Relaxed structures from a DFT study of S on O's site in Dy2O3 (Ia-3)

They can include metastable forms and reference structures, such as a clean host or a free molecule. Learned potentials proposed many of the starting structures, and made any amorphous part.

A periodic cell (Dy32O47S), relaxed in r2SCAN:
80
Lattice="0 0 -10.5989 0 10.5989 0 10.5989 0 0" pbc="T T T"
Dy 7.896 2.292 -10.558
Dy 2.64 2.997 -10.571
Dy 5.289 5.295 -10.586
Dy 7.925 7.61 -10.58
Dy 10.592 10.593 -10.577
Dy 10.582 5.356 -10.546
O 3.812 1.364 -9.575
O 9.099 9.218 -9.564
O 6.773 3.922 -9.523
O 1.49 6.684 -9.547
O 4.267 9.063 -9.255
O 9.536 1.497 -9.218
O 1.014 3.812 -9.218
O 6.341 6.763 -9.208
O 6.652 1.024 -9.115
O 3.917 4.245 -9.084
O 9.21 6.35 -9.066
O 1.375 9.527 -9.107
Dy 5.317 2.644 -8.305
Dy 10.593 7.926 -8.296
Dy 2.307 5.316 -7.95
Dy 3.025 10.56 -7.985
Dy 8.248 10.575 -7.971
Dy 7.619 5.27 -7.918
Dy 0.012 2.617 -7.591
Dy 5.295 7.919 -7.608
O 1.416 1.005 -6.902
O 3.93 6.324 -6.781
O 6.655 9.519 -6.799
O 4.355 1.417 -6.736
O 9.243 4.22 -6.737
O 9.48 9.019 -6.73
O 6.358 3.764 -6.641
O 1.032 6.794 -6.646
O 9.083 1.305 -6.384
O 1.545 3.943 -6.397
O 6.796 6.644 -6.344
O 3.801 9.195 -6.347
Dy 2.843 2.391 -5.482
Dy 0.004 10.421 -5.482
Dy 5.329 5.292 -5.281
Dy 2.659 7.582 -5.287
Dy 7.932 8.251 -5.298
Dy 5.309 10.555 -5.29
Dy 7.987 2.953 -5.247
Dy 0.023 5.237 -5.234
O 3.839 3.932 -4.273
O 9.115 6.668 -4.253
O 1.512 9.22 -4.255
O 6.798 1.347 -4.238
S 0.835 1.777 -4.075
O 3.922 1.046 -3.85
O 4.26 6.777 -3.913
O 6.353 9.074 -3.917
O 9.238 9.533 -3.856
O 9.475 3.871 -3.801
O 6.66 4.242 -3.779
O 1.379 6.336 -3.78
Dy 5.296 2.63 -2.987
Dy 0 7.949 -2.992
Dy 7.639 10.589 -2.655
Dy 2.313 0 -2.638
Dy 2.985 5.274 -2.639
Dy 8.253 5.343 -2.634
Dy 5.288 7.942 -2.303
Dy 10.475 2.782 -2.028
O 6.633 6.361 -1.47
O 3.914 9.555 -1.51
O 9.176 1.051 -1.419
O 6.329 1.481 -1.374
O 4.242 3.787 -1.365
O 1.361 4.327 -1.407
O 9.536 6.836 -1.354
O 1.046 9.119 -1.378
O 6.797 9.223 -1.05
O 1.464 1.395 -1.013
O 3.788 6.658 -1.041
O 8.996 4.018 -0.924
Dy 2.64 8.279 -0.013
Dy 5.294 10.587 -0.024

A periodic cell (Dy32O47S, charge +2), relaxed in r2SCAN:
80
Lattice="0 0 -10.5989 0 10.5989 0 10.5989 0 0" pbc="T T T"
Dy 7.906 2.27 -10.554
Dy 2.688 2.992 -10.57
Dy 5.315 5.286 -10.591
Dy 7.944 7.601 -10.578
Dy 2.66 8.267 -10.574
Dy 10.593 10.539 -10.56
Dy 5.292 10.582 -10.592
Dy 0.006 5.34 -10.536
O 1.484 6.693 -9.553
O 9.12 9.19 -9.567
O 3.795 1.356 -9.544
O 6.801 3.914 -9.535
O 9.573 1.479 -9.233
O 1.036 3.779 -9.236
O 6.354 6.77 -9.216
O 4.249 9.094 -9.214
O 6.651 1.019 -9.119
O 3.947 4.245 -9.115
O 9.227 6.333 -9.063
O 1.371 9.556 -9.062
Dy 5.316 2.64 -8.317
Dy -0.001 7.931 -8.294
Dy 2.372 5.342 -7.997
Dy 8.219 10.537 -7.995
Dy 7.624 5.276 -7.934
Dy 2.996 10.574 -7.931
Dy 0.012 2.619 -7.582
Dy 5.298 7.928 -7.61
O 3.944 6.346 -6.758
O 6.646 9.516 -6.764
O 4.326 1.477 -6.701
O 6.327 3.774 -6.659
O 9.245 4.202 -6.718
O 1.06 6.828 -6.657
O 9.487 9.011 -6.688
O 1.406 1.033 -6.649
O 8.987 1.269 -6.459
O 1.616 4.005 -6.473
O 6.805 6.642 -6.35
O 3.798 9.216 -6.337
Dy 2.848 2.449 -5.461
Dy 7.868 2.893 -5.372
Dy 0.09 5.351 -5.37
Dy 10.479 10.426 -5.428
Dy 5.339 5.325 -5.269
Dy 2.676 7.623 -5.278
Dy 7.903 8.226 -5.273
Dy 5.283 10.551 -5.283
S 0.234 2.397 -4.433
O 6.75 1.333 -4.241
O 3.865 3.963 -4.246
O 9.12 6.575 -4.246
O 1.471 9.309 -4.243
O 9.711 3.576 -3.877
O 4.263 6.801 -3.905
O 6.331 9.079 -3.906
O 3.786 1.11 -3.845
O 6.766 4.196 -3.808
O 1.382 6.348 -3.805
O 9.212 9.506 -3.817
Dy 5.3 2.642 -2.98
Dy -0.001 7.929 -2.971
Dy 2.997 5.302 -2.626
Dy 8.256 5.328 -2.588
Dy 2.374 10.515 -2.584
Dy 7.606 10.574 -2.633
Dy 5.308 7.93 -2.287
Dy 10.565 2.676 -1.896
O 6.686 6.325 -1.507
O 3.927 9.54 -1.505
O 9.199 1.004 -1.423
O 6.326 1.472 -1.371
O 4.265 3.801 -1.371
O 1.385 4.295 -1.417
O 9.543 6.797 -1.356
O 1.067 9.069 -1.355
O 1.521 1.343 -1.087
O 9.055 3.955 -0.984
O 3.818 6.664 -1.021
O 6.788 9.209 -1.026

A periodic cell (Dy32O47S, charge +4), relaxed in r2SCAN:
80
Lattice="0 0 -10.5989 0 10.5989 0 10.5989 0 0" pbc="T T T"
Dy 5.317 0 -10.553
Dy 7.915 2.369 -10.566
Dy 7.956 7.609 -10.597
Dy 0.02 5.344 -10.538
Dy 2.756 8.198 -10.523
Dy 0.127 10.514 -10.518
O 3.786 1.378 -9.602
O 6.842 3.931 -9.575
O 9.155 9.246 -9.603
O 1.515 6.665 -9.519
O 9.586 1.485 -9.338
O 1.068 3.798 -9.247
O 6.346 6.796 -9.234
O 4.29 9.151 -9.193
O 6.69 1.085 -9.126
O 3.937 4.256 -9.134
O 9.23 6.354 -9.097
O 1.377 9.583 -9.031
Dy 5.327 2.693 -8.329
Dy 0.012 7.905 -8.308
Dy 3.027 0.016 -7.977
Dy 8.258 0.003 -8.023
Dy 7.618 5.309 -7.959
Dy 2.343 5.305 -7.948
Dy 10.598 2.697 -7.648
Dy 5.297 7.944 -7.631
O 9.229 4.25 -6.809
O 3.932 6.366 -6.784
O 6.657 9.566 -6.824
O 1.425 1.119 -6.726
O 4.305 1.533 -6.731
O 6.351 3.818 -6.689
O 1.065 6.835 -6.672
O 9.51 9.049 -6.701
O 9.137 1.327 -6.39
O 1.485 3.952 -6.356
O 6.82 6.689 -6.359
O 3.774 9.255 -6.352
Dy 0.048 10.481 -5.644
Dy 2.837 2.424 -5.469
Dy 10.597 5.356 -5.358
Dy 7.88 8.241 -5.37
Dy 5.275 10.595 -5.368
Dy 7.946 2.979 -5.334
Dy 5.333 5.331 -5.312
Dy 2.678 7.625 -5.322
O 6.689 1.397 -4.297
O 3.84 3.977 -4.287
O 9.135 6.783 -4.22
O 1.415 9.333 -4.23
O 9.633 3.808 -3.975
O 6.352 9.108 -3.966
O 3.754 1.116 -3.87
O 4.276 6.832 -3.942
O 6.71 4.257 -3.828
O 1.397 6.355 -3.811
O 9.262 9.812 -3.695
Dy 5.273 2.716 -3.019
S 10.268 0.203 -2.858
Dy 0.116 7.838 -2.903
Dy 7.289 0.02 -2.673
Dy 3.047 5.35 -2.662
Dy 8.284 5.347 -2.679
Dy 2.461 10.462 -2.559
Dy 0.033 2.964 -2.267
Dy 5.34 7.898 -2.306
O 9.26 0.98 -1.832
O 1.41 4.374 -1.48
O 6.713 6.335 -1.502
O 4.025 9.536 -1.484
O 6.36 1.53 -1.379
O 4.258 3.824 -1.394
O 9.569 6.779 -1.361
O 1.432 1.401 -1.28
O 1.22 8.935 -1.253
O 9.146 3.904 -1.074
O 3.87 6.67 -1.05
O 6.799 9.231 -1.04
Dy 2.682 3.014 -0.018
Dy 5.328 5.3 -0.014

A periodic cell (Dy32O47S, charge -2), relaxed in r2SCAN:
80
Lattice="0 0 -10.5989 0 10.5989 0 10.5989 0 0" pbc="T T T"
Dy 0.003 0.004 -10.565
Dy 5.298 0.026 -10.597
Dy 2.645 3.024 -10.589
Dy 7.939 7.63 -10.59
Dy 7.864 2.303 -10.518
Dy 0.014 5.359 -10.524
O 3.799 1.399 -9.583
O 1.51 6.682 -9.559
O 9.115 9.223 -9.559
O 6.753 3.951 -9.528
O 3.896 4.367 -9.28
O 4.27 9.084 -9.263
O 9.53 1.5 -9.215
O 1.013 3.794 -9.209
O 6.358 6.793 -9.238
O 6.652 1.01 -9.103
O 9.226 6.366 -9.07
O 1.385 9.526 -9.113
Dy 0.042 7.905 -8.284
Dy 5.178 2.79 -8.223
Dy 3.045 10.578 -7.979
Dy 8.246 10.583 -7.966
Dy 7.632 5.277 -7.927
Dy 2.409 5.181 -7.844
Dy 0.007 2.631 -7.573
Dy 5.305 7.94 -7.623
O 1.412 0.998 -6.926
O 4.428 1.304 -6.753
O 3.916 6.455 -6.812
O 6.679 9.507 -6.788
O 6.491 3.748 -6.667
O 9.239 4.249 -6.742
O 9.505 9.02 -6.719
O 1.032 6.793 -6.623
O 9.089 1.305 -6.378
O 6.784 6.637 -6.378
O 1.388 3.94 -6.329
O 3.801 9.21 -6.335
Dy 2.923 2.478 -5.592
Dy 0.015 10.454 -5.467
Dy 5.212 5.178 -5.421
Dy 2.66 7.603 -5.294
Dy 7.925 8.236 -5.307
Dy 5.311 10.549 -5.284
Dy 7.997 2.96 -5.245
Dy 0.006 5.257 -5.236
O 6.82 1.339 -4.234
O 3.814 3.914 -4.175
O 9.097 6.688 -4.231
O 1.51 9.236 -4.245
S 0.897 1.818 -4.08
O 4.234 6.772 -3.936
O 6.379 9.065 -3.914
O 9.24 9.544 -3.851
O 3.965 1.026 -3.837
O 9.465 3.901 -3.787
O 6.649 4.227 -3.805
O 1.364 6.356 -3.767
Dy 5.297 2.635 -2.992
Dy 0 7.962 -2.985
Dy 2.328 0.028 -2.651
Dy 2.984 5.281 -2.65
Dy 8.228 5.349 -2.65
Dy 7.644 10.595 -2.65
Dy 5.278 7.95 -2.336
Dy 10.457 2.782 -2.037
O 6.649 6.411 -1.508
O 3.921 9.57 -1.512
O 9.169 1.053 -1.401
O 6.338 1.494 -1.367
O 4.261 3.794 -1.389
O 1.35 4.328 -1.413
O 9.545 6.837 -1.353
O 1.046 9.129 -1.376
O 3.801 6.684 -1.073
O 1.458 1.396 -1.016
O 6.795 9.241 -1.048
O 8.984 4.024 -0.921
Dy 5.311 5.311 -0.037
Dy 2.648 8.278 -0.01

A periodic cell (Dy32O47S, charge -1, atomic moments summing to 0.6 μB), relaxed in r2SCAN:
80
Lattice="0 0 -10.5989 0 10.5989 0 10.5989 0 0" pbc="T T T"
Dy 10.598 0.002 -10.572
Dy 2.644 3.015 -10.591
Dy 7.934 7.625 -10.586
Dy 7.877 2.305 -10.536
Dy 0 5.359 -10.532
O 3.797 1.389 -9.574
O 9.106 9.226 -9.559
O 6.757 3.941 -9.523
O 1.512 6.674 -9.539
O 4.272 9.076 -9.262
O 9.53 1.503 -9.22
O 1.018 3.799 -9.216
O 3.908 4.317 -9.215
O 6.355 6.784 -9.225
O 6.638 1.042 -9.097
O 9.22 6.362 -9.068
O 1.38 9.525 -9.111
Dy 5.233 2.734 -8.253
Dy 0.021 7.918 -8.289
Dy 3.04 10.563 -7.981
Dy 8.243 10.589 -7.969
Dy 2.362 5.243 -7.895
Dy 7.627 5.277 -7.921
Dy 0.004 2.631 -7.581
Dy 5.303 7.931 -7.617
O 1.424 1.017 -6.924
O 4.413 1.324 -6.753
O 3.921 6.405 -6.805
O 6.672 9.511 -6.796
O 6.451 3.751 -6.656
O 9.239 4.241 -6.738
O 9.499 9.029 -6.726
O 1.036 6.795 -6.637
O 9.088 1.308 -6.381
O 1.441 3.952 -6.365
O 6.782 6.636 -6.355
O 3.804 9.198 -6.34
Dy 2.924 2.467 -5.584
Dy 0.016 10.45 -5.475
Dy 5.247 5.21 -5.377
Dy 2.663 7.592 -5.29
Dy 7.932 8.246 -5.305
Dy 5.315 10.547 -5.285
Dy 7.997 2.96 -5.243
Dy 0.014 5.25 -5.234
O 1.512 9.234 -4.254
O 6.813 1.344 -4.233
O 3.82 3.927 -4.202
O 9.105 6.686 -4.239
S 0.892 1.822 -4.088
O 3.947 1.045 -3.858
O 4.255 6.769 -3.932
O 6.374 9.067 -3.912
O 9.242 9.549 -3.858
O 9.465 3.898 -3.788
O 6.648 4.245 -3.802
O 1.371 6.353 -3.772
Dy 5.297 2.637 -2.993
Dy 0.001 7.963 -2.989
Dy 2.326 0.023 -2.653
Dy 7.642 10.594 -2.651
Dy 2.985 5.283 -2.644
Dy 8.237 5.353 -2.643
Dy 5.281 7.951 -2.322
Dy 10.461 2.788 -2.034
O 6.644 6.396 -1.493
O 3.919 9.572 -1.511
O 9.172 1.057 -1.41
O 6.333 1.493 -1.369
O 4.254 3.796 -1.382
O 1.352 4.332 -1.411
O 9.546 6.84 -1.353
O 1.05 9.129 -1.379
O 3.795 6.678 -1.06
O 1.46 1.397 -1.022
O 6.791 9.239 -1.043
O 8.989 4.028 -0.921
Dy 5.293 0.018 -0.007
Dy 5.301 5.311 -0.019
Dy 2.645 8.282 -0.011

A periodic cell (Dy32O47S, charge +1, atomic moments summing to 0.8 μB), relaxed in r2SCAN:
80
Lattice="0 0 -10.5989 0 10.5989 0 10.5989 0 0" pbc="T T T"
Dy 7.886 2.279 -10.553
Dy 2.666 3.005 -10.566
Dy 5.302 5.293 -10.59
Dy 7.932 7.61 -10.581
Dy 10.583 10.565 -10.563
Dy 10.597 5.366 -10.533
O 3.806 1.363 -9.569
O 9.099 9.21 -9.557
O 6.779 3.917 -9.524
O 1.496 6.689 -9.538
O 4.262 9.068 -9.256
O 9.541 1.49 -9.22
O 1.024 3.804 -9.221
O 6.349 6.766 -9.219
O 6.647 1.018 -9.118
O 3.929 4.25 -9.092
O 9.218 6.351 -9.063
O 1.372 9.53 -9.096
Dy 5.317 2.644 -8.308
Dy 10.595 7.927 -8.288
Dy 2.329 5.323 -7.959
Dy 3.017 10.561 -7.977
Dy 8.234 10.564 -7.975
Dy 7.625 5.269 -7.925
Dy 0.013 2.616 -7.595
Dy 5.296 7.918 -7.616
O 1.418 1.009 -6.848
O 3.936 6.33 -6.769
O 6.649 9.517 -6.783
O 4.349 1.431 -6.73
O 9.246 4.212 -6.73
O 9.478 9.017 -6.718
O 6.356 3.76 -6.644
O 1.04 6.798 -6.641
O 9.066 1.291 -6.4
O 1.56 3.955 -6.415
O 6.8 6.643 -6.354
O 3.799 9.198 -6.353
Dy 2.853 2.413 -5.494
Dy 10.566 10.418 -5.482
Dy 7.957 2.921 -5.289
Dy 0.054 5.269 -5.278
Dy 5.34 5.303 -5.279
Dy 2.671 7.599 -5.285
Dy 7.92 8.238 -5.289
Dy 5.293 10.546 -5.292
O 3.853 3.941 -4.274
O 1.503 9.281 -4.252
O 6.765 1.338 -4.244
S 0.636 2.002 -4.177
O 9.112 6.619 -4.248
O 3.837 1.078 -3.862
O 4.265 6.784 -3.913
O 6.344 9.074 -3.916
O 9.232 9.523 -3.854
O 9.573 3.754 -3.809
O 6.712 4.221 -3.788
O 1.384 6.355 -3.787
Dy 5.295 2.636 -2.991
Dy 10.596 7.946 -2.985
Dy 7.628 10.585 -2.653
Dy 2.99 5.283 -2.638
Dy 8.261 5.326 -2.607
Dy 2.322 10.585 -2.607
Dy 5.294 7.938 -2.303
Dy 10.501 2.751 -1.919
O 6.663 6.341 -1.496
O 3.901 9.563 -1.528
O 9.175 1.027 -1.407
O 6.322 1.476 -1.379
O 4.253 3.794 -1.371
O 1.377 4.33 -1.396
O 9.542 6.826 -1.356
O 1.046 9.106 -1.373
O 1.478 1.382 -1.037
O 3.803 6.664 -1.04
O 6.786 9.217 -1.048
O 9.007 4.008 -0.92
Dy 2.643 8.274 -0.003
Dy 5.287 10.587 -0.019

A periodic cell (Dy32O47S, charge +3, atomic moments summing to 0.8 μB), relaxed in r2SCAN:
80
Lattice="0 0 -10.5989 0 10.5989 0 10.5989 0 0" pbc="T T T"
Dy 7.918 2.275 -10.563
Dy 2.683 2.988 -10.581
Dy 5.299 5.29 -10.593
Dy 7.935 7.603 -10.579
Dy 2.668 8.265 -10.564
Dy 0.003 10.55 -10.568
Dy 5.304 10.58 -10.583
Dy 0.002 5.321 -10.548
O 3.786 1.353 -9.55
O 6.803 3.916 -9.555
O 1.492 6.678 -9.554
O 9.111 9.205 -9.568
O 9.566 1.472 -9.205
O 1.046 3.783 -9.209
O 6.341 6.78 -9.222
O 4.24 9.111 -9.198
O 6.668 1.02 -9.115
O 3.932 4.248 -9.119
O 9.224 6.327 -9.077
O 1.363 9.574 -9.051
Dy 5.31 2.642 -8.348
Dy 10.595 7.93 -8.326
Dy 2.365 5.339 -7.994
Dy 7.606 5.292 -7.954
Dy 8.231 10.532 -7.996
Dy 2.996 10.575 -7.935
Dy 10.597 2.641 -7.592
Dy 5.295 7.933 -7.611
O 3.936 6.348 -6.763
O 6.654 9.52 -6.765
O 4.346 1.472 -6.711
O 6.283 3.791 -6.684
O 9.214 4.208 -6.737
O 1.062 6.853 -6.679
O 9.498 8.994 -6.694
O 1.392 1.083 -6.567
O 9.006 1.248 -6.386
O 1.601 4.015 -6.398
O 6.801 6.648 -6.349
O 3.793 9.223 -6.335
Dy 2.917 2.414 -5.449
Dy 7.784 2.921 -5.399
Dy 0.034 5.447 -5.414
Dy 10.518 10.344 -5.428
Dy 5.323 5.343 -5.271
Dy 2.683 7.621 -5.279
Dy 7.891 8.229 -5.272
Dy 5.294 10.537 -5.28
S 0.123 2.51 -4.687
O 6.743 1.341 -4.245
O 3.871 3.962 -4.236
O 9.099 6.589 -4.231
O 1.483 9.285 -4.226
O 9.694 3.573 -3.921
O 4.255 6.806 -3.903
O 6.335 9.08 -3.904
O 3.789 1.109 -3.839
O 6.766 4.197 -3.819
O 1.357 6.338 -3.822
O 9.229 9.515 -3.816
Dy 5.304 2.645 -2.961
Dy 10.597 7.922 -2.947
Dy 2.99 5.308 -2.632
Dy 8.24 5.337 -2.581
Dy 2.401 10.485 -2.576
Dy 7.603 10.576 -2.635
Dy 5.309 7.929 -2.285
Dy 10.573 2.665 -1.976
O 6.679 6.325 -1.501
O 3.941 9.53 -1.486
O 9.221 1.015 -1.446
O 6.339 1.472 -1.365
O 4.253 3.804 -1.369
O 1.373 4.269 -1.44
O 9.54 6.785 -1.348
O 1.071 9.065 -1.34
O 1.516 1.345 -1.135
O 9.087 3.928 -1.025
O 3.809 6.666 -1.027
O 6.793 9.212 -1.032

A periodic cell (Dy32O47S, charge +6), relaxed in r2SCAN:
80
Lattice="0 0 -10.5989 0 10.5989 0 10.5989 0 0" pbc="T T T"
Dy 7.865 2.384 -10.554
Dy 5.302 0.02 -10.544
Dy 0.015 5.31 -10.52
Dy 2.845 8.185 -10.441
Dy 0.109 0.169 -10.281
O 3.774 1.367 -9.593
O 6.835 3.944 -9.575
O 1.505 6.681 -9.558
O 9.183 9.331 -9.566
O 6.385 6.82 -9.251
O 9.507 1.586 -9.239
O 1.074 3.773 -9.241
O 4.302 9.104 -9.197
O 1.44 9.551 -9.154
O 6.663 1.071 -9.121
O 3.952 4.273 -9.141
O 9.237 6.388 -9.112
Dy 5.323 2.71 -8.319
Dy 0.015 7.914 -8.317
Dy 3.052 0.008 -7.96
Dy 8.229 0.015 -7.959
Dy 2.359 5.314 -7.971
Dy 7.634 5.312 -7.969
Dy 0.017 2.704 -7.598
Dy 5.321 7.91 -7.628
O 4.324 1.505 -6.751
O 9.233 4.236 -6.819
O 3.951 6.347 -6.794
O 6.668 9.54 -6.809
O 1.444 1.071 -6.728
O 6.371 3.807 -6.691
O 1.071 6.833 -6.689
O 9.532 9.047 -6.663
O 1.516 3.946 -6.386
O 6.832 6.678 -6.368
O 9.178 1.296 -6.319
O 3.792 9.245 -6.348
Dy 0.09 10.449 -5.607
Dy 2.882 2.458 -5.519
Dy 0.024 5.296 -5.41
Dy 7.863 8.225 -5.373
Dy 5.302 10.591 -5.387
Dy 7.961 2.964 -5.327
Dy 5.352 5.316 -5.322
Dy 2.713 7.592 -5.335
O 6.706 1.384 -4.29
O 3.868 3.964 -4.293
O 9.137 6.733 -4.247
O 1.448 9.278 -4.154
O 9.682 3.756 -3.987
O 6.354 9.107 -3.952
O 3.791 1.147 -3.902
O 1.432 6.26 -3.868
O 4.293 6.809 -3.938
O 6.741 4.253 -3.829
O 9.32 9.792 -3.567
Dy 0.062 7.645 -3.055
Dy 5.308 2.737 -3.028
Dy 2.527 0 -2.665
Dy 7.271 0.015 -2.666
S 10.265 0.03 -2.678
Dy 3.076 5.317 -2.668
Dy 8.279 5.298 -2.66
Dy 0.087 2.956 -2.264
Dy 5.323 7.883 -2.302
O 9.323 0.856 -1.783
O 0.263 9.605 -1.717
O 1.423 4.378 -1.472
O 6.742 6.356 -1.509
O 6.344 1.512 -1.379
O 4.294 3.829 -1.395
O 9.641 6.772 -1.371
O 3.821 9.486 -1.448
O 1.462 1.401 -1.255
O 9.161 3.849 -1.089
O 3.864 6.674 -1.037
O 6.723 9.237 -1.043
Dy 2.718 3.035 -0.008
Dy 5.349 5.319 -0.009
Dy 7.982 7.659 -0.014

A periodic cell (Dy32O47S, charge +5, atomic moments summing to 0.8 μB), relaxed in r2SCAN:
80
Lattice="0 0 -10.5989 0 10.5989 0 10.5989 0 0" pbc="T T T"
Dy 2.716 8.24 -10.556
Dy 7.881 2.385 -10.548
Dy 0.007 5.332 -10.53
Dy 5.314 10.593 -10.547
Dy 0.115 10.593 -10.413
O 3.771 1.368 -9.615
O 6.818 3.942 -9.579
O 1.5 6.685 -9.553
O 9.151 9.273 -9.593
O 9.548 1.52 -9.305
O 1.063 3.79 -9.253
O 6.353 6.804 -9.245
O 4.251 9.112 -9.225
O 6.67 1.082 -9.119
O 3.924 4.26 -9.142
O 9.222 6.356 -9.105
O 1.381 9.573 -9.029
Dy 5.311 2.699 -8.332
Dy 10.596 7.896 -8.313
Dy 3.041 0.01 -7.973
Dy 8.233 0.002 -8.002
Dy 2.335 5.316 -7.97
Dy 7.611 5.306 -7.968
Dy 0.003 2.701 -7.636
Dy 5.285 7.929 -7.649
O 9.223 4.242 -6.816
O 3.925 6.357 -6.792
O 6.646 9.547 -6.831
O 1.436 1.108 -6.739
O 4.314 1.52 -6.742
O 6.35 3.808 -6.697
O 1.059 6.836 -6.682
O 9.499 9.037 -6.697
O 9.157 1.302 -6.358
O 1.493 3.954 -6.373
O 6.805 6.677 -6.376
O 3.774 9.248 -6.352
Dy 0.078 10.449 -5.679
Dy 2.856 2.439 -5.494
Dy 0.001 5.335 -5.38
Dy 7.86 8.214 -5.389
Dy 5.286 10.59 -5.379
Dy 7.944 2.97 -5.341
Dy 5.329 5.319 -5.323
Dy 2.688 7.609 -5.334
O 6.708 1.38 -4.291
O 3.85 3.968 -4.289
O 9.131 6.768 -4.228
O 1.407 9.338 -4.206
O 9.644 3.783 -3.984
O 6.366 9.103 -3.965
O 3.777 1.13 -3.893
O 4.281 6.825 -3.948
O 6.717 4.252 -3.841
O 1.409 6.319 -3.835
O 9.331 9.777 -3.609
Dy 5.291 2.72 -3.024
Dy 0.104 7.75 -2.943
S 10.304 0.16 -2.829
Dy 7.286 0.006 -2.668
Dy 3.061 5.34 -2.669
Dy 8.272 5.328 -2.678
Dy 2.509 10.508 -2.604
Dy 0.056 2.99 -2.261
Dy 5.332 7.889 -2.309
O 9.332 0.864 -1.802
O 1.412 4.391 -1.479
O 6.709 6.335 -1.505
O 3.986 9.529 -1.484
O 6.367 1.513 -1.38
O 4.268 3.826 -1.398
O 9.575 6.76 -1.368
O 1.42 1.401 -1.318
O 1.06 9.079 -1.312
O 9.141 3.873 -1.083
O 3.84 6.693 -1.05
O 6.776 9.228 -1.045
Dy 2.691 3.025 -0.019
Dy 5.31 5.322 -0.011
Dy 7.958 7.618 -0.003

A periodic cell (Dy32O47S, charge +6), relaxed in r2SCAN:
80
Lattice="0 0 -10.5989 0 10.5989 0 10.5989 0 0" pbc="T T T"
Dy 2.706 8.254 -10.59
Dy 0.009 0.037 -10.512
Dy 7.944 2.311 -10.531
O 3.87 1.45 -9.693
O 6.811 3.94 -9.565
O 1.478 6.697 -9.594
O 9.09 9.199 -9.625
O 1.081 3.85 -9.259
O 9.2 6.236 -9.196
O 6.37 6.784 -9.247
O 4.254 9.127 -9.207
O 6.667 1.039 -9.114
O 3.938 4.301 -9.125
O 9.517 1.427 -8.981
O 1.302 9.627 -8.774
Dy 10.491 7.777 -8.433
Dy 5.359 2.728 -8.334
Dy 3.214 0.153 -8.104
Dy 8.189 10.439 -8.086
Dy 7.646 5.256 -7.961
Dy 2.363 5.36 -8.012
Dy 0.123 2.798 -7.674
Dy 5.364 7.876 -7.723
O 1.549 1.27 -6.965
O 3.98 6.385 -6.817
O 9.464 9.047 -6.793
O 6.521 9.558 -6.801
O 4.379 1.522 -6.709
O 6.406 3.794 -6.664
O 9.252 4.182 -6.737
O 1.03 7.002 -6.658
Dy 0.857 9.909 -6.51
O 6.853 6.689 -6.394
O 1.545 4.08 -6.341
O 3.189 9.457 -6.105
O 9.732 0.967 -5.51
Dy 2.858 2.447 -5.487
Dy 2.808 7.451 -5.353
Dy 7.886 8.286 -5.369
Dy 5.396 5.311 -5.311
Dy 0 5.385 -5.306
Dy 5.254 0.006 -5.238
Dy 7.935 3.029 -5.222
O 6.758 1.375 -4.29
O 3.858 4.007 -4.307
O 9.121 6.809 -4.208
O 0.925 10.429 -4.242
S 10.114 0.502 -4.125
O 9.647 3.826 -3.924
O 4.351 6.796 -3.943
O 6.404 9.156 -3.913
O 3.775 1.188 -3.827
O 6.755 4.245 -3.846
O 1.408 6.592 -3.787
O 9.287 9.841 -3.813
Dy 5.285 2.726 -3
Dy 10.57 7.917 -2.859
Dy 3.014 5.348 -2.66
Dy 8.301 5.33 -2.661
Dy 7.477 0.084 -2.533
Dy 2.464 0.076 -2.43
Dy 5.348 7.934 -2.323
Dy 10.476 2.746 -2.186
O 1.367 4.28 -1.568
O 6.698 6.338 -1.529
O 3.978 9.555 -1.487
O 9.203 1.013 -1.362
O 6.327 1.545 -1.368
O 4.255 3.872 -1.424
O 9.584 6.8 -1.386
O 1.102 9.168 -1.356
O 1.474 1.435 -1.11
O 9.104 3.92 -1.039
O 3.821 6.709 -1.049
O 6.798 9.229 -1.038
Dy 0.034 5.291 -0.052
Dy 5.347 0.009 -0.008
Dy 2.694 3.067 -0.05
Dy 5.327 5.299 -0.038
Dy 7.919 7.572 -0.047
